Relaxed structures: AgAlTe2

In AgAlTe2, every Te atom was replaced by S or Se. Each began in the structure of AgAlTe2, and the atoms and the lattice relaxed within its symmetry.

AgAlS2 (Pm), unstable to distortion according to a learned potential, relaxed in PBEsol:
{"group": "Pm", "cell": {"a": 6.58, "b": 6.964, "c": 6.659, "beta": 90.79}, "sites": [["Ag", "1a", 0.5139, 0, 0.0299], ["Ag", "1a", 0.7785, 0, 0.5264], ["Ag", "1b", 0.4804, 0.5, 0.7857], ["Ag", "1b", 0.9938, 0.5, 0.5052], ["Al", "1a", 0.2031, 0, 0.4667], ["Al", "1b", 0.5382, 0.5, 0.1893], ["Al", "2c", 0.0042, 0.3127, 0.9924], ["S", "2c", 0.1975, 0.2535, 0.693], ["S", "2c", 0.2919, 0.2345, 0.2031], ["S", "2c", 0.7081, 0.2213, 0.8201], ["S", "2c", 0.7944, 0.2762, 0.2899]]}

AgAlSe2 (Pm), unstable to distortion according to a learned potential, relaxed in PBEsol:
{"group": "Pm", "cell": {"a": 6.925, "b": 7.313, "c": 7.004, "beta": 91.69}, "sites": [["Ag", "1a", 0.5106, 0, 0.0299], ["Ag", "1a", 0.7953, 0, 0.5323], ["Ag", "1b", 0.4804, 0.5, 0.7985], ["Ag", "1b", 0.9955, 0.5, 0.5016], ["Al", "1a", 0.1814, 0, 0.462], ["Al", "1b", 0.5392, 0.5, 0.1778], ["Al", "2c", 0.0039, 0.3225, 0.992], ["Se", "2c", 0.198, 0.2604, 0.6916], ["Se", "2c", 0.2932, 0.2324, 0.2008], ["Se", "2c", 0.7058, 0.218, 0.8204], ["Se", "2c", 0.7978, 0.2753, 0.2941]]}
